HfTiPd2Ni2Al2 (Pmn21)

HfTiPd2Ni2Al2 was built from HfPdNiAl (P-3m1) by relaxing it anew from a structure of space group F-43m, then making a 2 + 2 superlattice of Hf and Ti (110) planes.

How was it computed?
r2SCAN: meta-GGA DFT (VASP), gave the structure
MACE-MPA-0: machine-learned potential, relaxed for itself

Computing times, on virtual CPUs of a shared Intel Xeon server
Method | k-points | One run
r2SCAN (VASP) | 8×6×4 | 5.3 min on 16 CPUs
TM (VASP) | 8×6×4 | 8.8 min on 8 CPUs
r2SCAN+rVV10 (VASP) | 8×6×4 | 7.3 min on 8 CPUs
MACE-MPA-0 | n/a | under 1 s on 1 CPU
One run is the wall time to compute the 16-atom cell from scratch, at fixed geometry with those k-points, plus any analysis of its bands, orbitals and charges, which differs between methods.

The properties listed below are for a state with no moment on Ni. The density of states is a broadened average over interpolated bands, and can be 20% or more from the value at the Fermi level itself.

Where are the atoms?
Orthorhombic, Pmn21 (No. 31), with a = 4.340 Å, b = 8.713 Å, c = 6.114 Å
Al 2a (0, 0.877, 0.498), 2a (0, 0.373, 0.502)
Ni 2a (0, 0.120, 0.257), 2a (0, 0.637, 0.238)
Pd 2a (0, 0.121, 0.744), 2a (0, 0.635, 0.759)
Ti 2a (0, 0.880, 0.001)
Hf 2a (0, 0.375, 0.999)

What is known of its stability?
At 0 K, MACE-MPA-0 finds no imaginary vibration in a supercell of 64 atoms.

What does the calculation predict?
Property | r2SCAN | MACE-MPA-0
Formation energy (eV/atom) | −0.697 | −0.675
Volume per atom (Å³) | 14.45 | 14.74
Bulk modulus (GPa) | n/a | 147
Density of states within 0.4 eV of E_F (states/eV per atom) | 0.64 | n/a

It has no band gap in r2SCAN.